Monoclinic Ba2Zr3O8 from first principles

This crystal was modelled from Ba2Hf3O8 (C2/m) by replacing Hf by Zr.

VASP relaxed the cell in r2SCAN, with PBE PAW potentials (O, Zr_sv, Ba_sv_GW), a 520 eV cutoff, Gaussian smearing of 0.02 eV. That geometry also served for the hybrid HSE06 (VASP). A copy was also relaxed with PBEsol (VASP).

Computing times, on virtual CPUs of a shared AMD EPYC server
Method | k-points | One run
r2SCAN (VASP) | 5×5×5 | 4.2 min on 4 CPUs
PBEsol (VASP) | 5×5×5 | 3.3 min on 2 CPUs
r2SCAN+rVV10 (VASP) | 5×5×5 | 13 min on 2 CPUs
OFR2 (VASP) | 5×5×5 | 2.3 min on 4 CPUs
HSE06 (VASP) | 3×3×3 | 11 min on 16 CPUs
DSH (VASP) | 3×3×3 | 20 min on 16 CPUs
One run is the wall time to compute the 13-atom cell from scratch, at fixed geometry with those k-points, plus any analysis of its bands, orbitals and charges, which differs between methods. One run of DSH (VASP) leaves out the run for its permittivity.

The crystal is monoclinic (C2/m). Its primitive cell in POSCAR format:
Ba2Zr3O8
1.0
6.2696 -3.3163 -0.0295
6.2696 3.3163 -0.0295
-1.9312 0 5.2203
O Ba Zr
8 2 3
Direct
0.0913 0.0913 0.4028
0.9087 0.9087 0.5972
0.3991 0.3991 0.5273
0.6009 0.6009 0.4727
0.8812 0.3105 0.886
0.1188 0.6895 0.114
0.6895 0.1188 0.114
0.3105 0.8812 0.886
0.2814 0.2814 0.8352
0.7186 0.7186 0.1648
0 0 0
0.7382 0.2618 0.5
0.2618 0.7382 0.5

Property | Method and value
Band gap (eV) | r2SCAN gives 4.38, HSE06 gives 5.46, PBEsol gives 3.81
Formation energy (eV/atom) | r2SCAN gives −3.594, PBEsol gives −3.378
Volume per atom (Å³) | r2SCAN gives 16.67, PBEsol gives 16.31
Bulk modulus (GPa) | r2SCAN gives 109, PBEsol gives 109
Harmonic-mean electron mass (m_e) | r2SCAN gives 1.368
Shear modulus (GPa) | r2SCAN gives 41, PBEsol gives 41

In r2SCAN the gap is indirect; the valence edge is mainly O p; the conduction edge is mainly Zr d. The hybrid DSH in the program VASP disagrees on the band gap, giving 6.83 eV.

At 0 K, the machine-learned potential MACE-MPA-0 finds no imaginary vibration in a supercell of 26 atoms.